Relaxed structures: Ba2ZnO3

In Ba2ZnO3, one Zn atom in 4 was replaced by Fe or Co. All runs used one cell of 24 atoms, in which the atoms and the lattice relaxed.

Ba2ZnO3 (C2/c), relaxed in HISS:
{"group": "C2/c", "cell": {"a": 5.844, "b": 11.331, "c": 12.511, "beta": 93.24}, "sites": [["Ba", "8f", 0.2335, 0.2052, 0.8475], ["Ba", "8f", 0.2401, 0.1041, 0.425], ["O", "4e", 0, 0.0045, 0.75], ["O", "4e", 0, 0.4073, 0.75], ["O", "8f", 0.1792, 0.3302, 0.3671], ["O", "8f", 0.2248, 0.0981, 0.0355], ["Zn", "8f", 0.2303, 0.4984, 0.3359]]}

Fe substituting for Zn in Ba2ZnO3 (C2/c), 1 in 4, spin-polarized, relaxed in HSE06:
24
Lattice="-5.8352 0.0344 -0.0003 -2.9514 5.7227 -0.0069 0.7963 0.0101 -12.5633" pbc="T T T"
O -6.698 4.639 -12.129
Ba -3.608 4.541 -11.59
O -3.301 1.984 -10.904
Ba -0.722 2.359 -10.654
Zn -3.588 0.059 -10.505
O -5.234 0.106 -9.422
O -5.275 4.677 -9.429
Zn -1.042 0.038 -8.337
Ba -3.966 2.366 -8.194
O -1.372 1.96 -7.953
Ba -6.908 4.569 -7.223
O -3.829 4.611 -6.735
O -4.122 1.146 -5.854
Ba -1.066 1.197 -5.34
O -6.578 3.822 -4.612
Ba -4 3.391 -4.396
Zn -6.931 5.742 -4.225
O -2.792 5.628 -3.221
O -2.703 1.157 -3.143
Fe -4.438 5.688 -2.039
Ba -7.286 3.426 -1.916
O -4.633 3.77 -1.631
Ba -4.416 1.208 -0.954
O -1.373 1.124 -0.44

Fe substituting for Zn in Ba2ZnO3 (C2/c), 1 in 4, spin-polarized, relaxed in PBEsol:
24
Lattice="-5.7234 0.0314 0.0163 -2.8921 5.6738 -0.004 0.8169 0.0226 -12.4991" pbc="T T T"
O -6.503 4.585 -12.051
Ba -3.51 4.501 -11.529
O -3.228 1.973 -10.843
Ba -0.663 2.331 -10.59
Zn -3.475 0.058 -10.445
O -5.108 0.105 -9.357
O -5.146 4.594 -9.362
Zn -1.011 0.043 -8.281
Ba -3.88 2.347 -8.145
O -1.303 1.961 -7.918
Ba -6.747 4.539 -7.165
O -3.756 4.577 -6.677
O -3.999 1.15 -5.812
Ba -1.034 1.204 -5.307
O -6.466 3.79 -4.568
Ba -3.891 3.39 -4.354
Zn -6.77 5.702 -4.181
O -2.747 5.613 -3.194
O -2.616 1.193 -3.119
Fe -4.392 5.642 -2.022
Ba -7.143 3.418 -1.886
O -4.475 3.763 -1.626
Ba -4.334 1.182 -0.954
O -1.383 1.074 -0.456

Fe substituting for Zn in Ba2ZnO3 (C2/c), 1 in 4, spin-polarized, relaxed in r2SCAN:
24
Lattice="-5.7763 0.0403 0.0106 -2.9273 5.7298 -0.007 0.8117 0.0215 -12.6353" pbc="T T T"
O -6.579 4.647 -12.177
Ba -3.565 4.548 -11.65
O -3.287 1.985 -10.957
Ba -0.691 2.357 -10.707
Zn -3.526 0.063 -10.556
O -5.161 0.09 -9.461
O -5.211 4.679 -9.473
Zn -1.018 0.042 -8.38
Ba -3.925 2.373 -8.237
O -1.31 1.966 -8.015
Ba -6.815 4.589 -7.25
O -3.811 4.629 -6.773
O -4.033 1.16 -5.874
Ba -1.056 1.215 -5.373
O -6.536 3.851 -4.615
Ba -3.937 3.422 -4.412
Zn -3.928 0.04 -4.23
O -2.654 1.19 -3.163
O -2.782 5.675 -3.249
Fe -4.437 5.7 -2.048
Ba -7.216 3.455 -1.915
O -4.512 3.797 -1.64
Ba -4.369 1.204 -0.961
O -1.416 1.091 -0.457

Fe substituting for Zn in Ba2ZnO3 (C2/c), 1 in 4, spin-polarized, relaxed in r2SCAN+rVV10:
24
Lattice="-5.7311 0.0395 0.0161 -2.9038 5.7053 -0.0034 0.8174 0.0199 -12.5999" pbc="T T T"
O -6.504 4.622 -12.139
Ba -3.528 4.524 -11.614
O -3.261 1.975 -10.921
Ba -0.668 2.342 -10.676
Zn -3.484 0.058 -10.523
O -5.112 0.072 -9.428
O -5.16 4.64 -9.439
Zn -1.006 0.038 -8.353
Ba -3.893 2.362 -8.212
O -1.286 1.958 -7.993
Ba -6.754 4.566 -7.222
O -3.781 4.607 -6.742
O -3.993 1.158 -5.858
Ba -1.043 1.215 -5.359
O -6.49 3.833 -4.595
Ba -3.896 3.408 -4.392
Zn -3.889 0.042 -4.214
O -2.63 1.198 -3.151
O -2.756 5.665 -3.232
Fe -4.403 5.678 -2.039
Ba -7.161 3.442 -1.903
O -4.463 3.78 -1.633
Ba -4.336 1.201 -0.955
O -1.41 1.088 -0.451

Fe substituting for Zn in Ba2ZnO3 (C2/c), 1 in 4, spin-polarized, relaxed in HISS:
24
Lattice="-5.8016 0.0311 0.0012 -2.9312 5.7058 -0.0032 0.7949 0.004 -12.5406" pbc="T T T"
O -6.647 4.624 -12.094
Ba -3.592 4.522 -11.57
O -3.293 1.962 -10.87
Ba -0.706 2.345 -10.632
Zn -3.571 0.048 -10.48
O -5.203 0.084 -9.401
O -5.239 4.668 -9.407
Zn -1.03 0.029 -8.325
Ba -3.949 2.352 -8.181
O -1.35 1.939 -7.942
Ba -6.859 4.545 -7.207
O -3.808 4.597 -6.726
O -4.095 1.133 -5.836
Ba -1.059 1.194 -5.337
O -6.544 3.813 -4.597
Ba -3.965 3.375 -4.384
Zn -6.888 5.722 -4.215
O -2.755 5.616 -3.201
O -2.692 1.141 -3.141
Fe -4.402 5.675 -2.045
Ba -7.253 3.414 -1.908
O -4.601 3.755 -1.634
Ba -4.384 1.209 -0.943
O -1.37 1.128 -0.435

Co substituting for Zn in Ba2ZnO3 (C2/c), 1 in 4, spin-polarized, relaxed in HSE06:
24
Lattice="-5.8763 0.0107 -0.0203 -2.9487 5.6976 -0.0073 0.7586 -0.0078 -12.504" pbc="T T T"
O -6.779 4.583 -12.093
Ba -3.65 4.519 -11.587
O -3.325 1.946 -10.862
Ba -0.745 2.337 -10.608
Zn -3.652 0.026 -10.469
O -5.303 0.074 -9.393
O -5.317 4.634 -9.397
Zn -1.084 0.02 -8.306
Ba -4.007 2.342 -8.176
O -1.42 1.939 -7.91
Ba -6.981 4.519 -7.214
O -3.854 4.574 -6.698
O -4.209 1.12 -5.83
Ba -1.087 1.176 -5.317
O -6.644 3.761 -4.613
Ba -4.056 3.346 -4.368
Zn -6.979 5.678 -4.221
O -2.75 1.071 -3.123
O -2.774 5.623 -3.145
Co -4.409 5.669 -2.065
Ba -7.321 3.374 -1.924
O -4.725 3.755 -1.663
Ba -4.428 1.197 -0.952
O -1.298 1.125 -0.447

Co substituting for Zn in Ba2ZnO3 (C2/c), 1 in 4, spin-polarized, relaxed in PBEsol:
24
Lattice="-5.7596 0.0165 -0.0037 -2.8959 5.657 -0.0016 0.7789 -0.0026 -12.4313" pbc="T T T"
O -6.585 4.55 -12.014
Ba -3.557 4.494 -11.526
O -3.254 1.946 -10.787
Ba -0.69 2.313 -10.544
Zn -3.535 0.031 -10.403
O -5.168 0.077 -9.317
O -5.189 4.565 -9.328
Zn -1.051 0.027 -8.245
Ba -3.924 2.327 -8.127
O -1.349 1.941 -7.863
Ba -6.818 4.497 -7.153
O -3.794 4.545 -6.634
O -4.081 1.124 -5.783
Ba -1.064 1.174 -5.274
O -6.535 3.738 -4.557
Ba -3.948 3.342 -4.328
Zn -6.816 5.648 -4.173
O -2.674 1.108 -3.079
O -2.736 5.601 -3.12
Co -4.33 5.612 -2.033
Ba -7.183 3.358 -1.899
O -4.576 3.738 -1.653
Ba -4.338 1.179 -0.943
O -1.321 1.115 -0.455

Co substituting for Zn in Ba2ZnO3 (C2/c), 1 in 4, spin-polarized, relaxed in r2SCAN:
24
Lattice="-5.824 0.0155 -0.0126 -2.9271 5.7059 -0.0048 0.7684 -0.0055 -12.56" pbc="T T T"
O -6.676 4.594 -12.134
Ba -3.619 4.529 -11.641
O -3.316 1.948 -10.896
Ba -0.718 2.335 -10.652
Zn -3.601 0.027 -10.511
O -5.242 0.051 -9.425
O -5.261 4.637 -9.433
Zn -1.066 0.02 -8.341
Ba -3.974 2.344 -8.212
O -1.365 1.939 -7.954
Ba -6.9 4.532 -7.236
O -3.847 4.585 -6.727
O -4.133 1.126 -5.842
Ba -1.085 1.181 -5.338
O -6.616 3.779 -4.612
Ba -4.004 3.365 -4.379
Zn -6.911 5.696 -4.229
O -2.757 5.66 -3.158
O -2.718 1.085 -3.129
Co -4.376 5.677 -2.066
Ba -7.264 3.389 -1.927
O -4.635 3.769 -1.677
Ba -4.38 1.198 -0.953
O -1.326 1.125 -0.458

Co substituting for Zn in Ba2ZnO3 (C2/c), 1 in 4, spin-polarized, relaxed in r2SCAN+rVV10:
24
Lattice="-5.7716 0.0162 -0.005 -2.9016 5.6815 -0.0011 0.7779 -0.0052 -12.5311" pbc="T T T"
O -6.589 4.573 -12.101
Ba -3.576 4.507 -11.607
O -3.284 1.942 -10.864
Ba -0.69 2.322 -10.624
Zn -3.551 0.025 -10.483
O -5.183 0.036 -9.396
O -5.202 4.6 -9.403
Zn -1.049 0.018 -8.317
Ba -3.935 2.333 -8.189
O -1.332 1.933 -7.936
Ba -6.824 4.51 -7.21
O -3.815 4.564 -6.7
O -4.078 1.124 -5.829
Ba -1.073 1.18 -5.325
O -6.562 3.763 -4.59
Ba -3.955 3.353 -4.361
Zn -6.841 5.675 -4.211
O -2.689 1.1 -3.119
O -2.73 5.651 -3.148
Co -4.34 5.654 -2.054
Ba -7.203 3.378 -1.915
O -4.579 3.752 -1.668
Ba -4.336 1.195 -0.945
O -1.328 1.122 -0.451

Co substituting for Zn in Ba2ZnO3 (C2/c), 1 in 4, spin-polarized, relaxed in HISS:
24
Lattice="-5.8339 0.0102 -0.0173 -2.927 5.6809 -0.0057 0.7596 -0.008 -12.4912" pbc="T T T"
O -6.714 4.573 -12.068
Ba -3.625 4.5 -11.567
O -3.311 1.931 -10.839
Ba -0.724 2.327 -10.593
Zn -3.625 0.021 -10.453
O -5.261 0.058 -9.382
O -5.274 4.628 -9.384
Zn -1.067 0.015 -8.3
Ba -3.983 2.33 -8.166
O -1.39 1.923 -7.91
Ba -6.918 4.501 -7.201
O -3.834 4.563 -6.698
O -4.163 1.112 -5.817
Ba -1.083 1.176 -5.314
O -6.604 3.759 -4.599
Ba -4.013 3.338 -4.36
Zn -6.928 5.666 -4.212
O -2.731 1.068 -3.124
O -2.747 5.619 -3.142
Co -4.375 5.655 -2.064
Ba -7.279 3.367 -1.92
O -4.678 3.746 -1.663
Ba -4.386 1.197 -0.947
O -1.302 1.122 -0.448
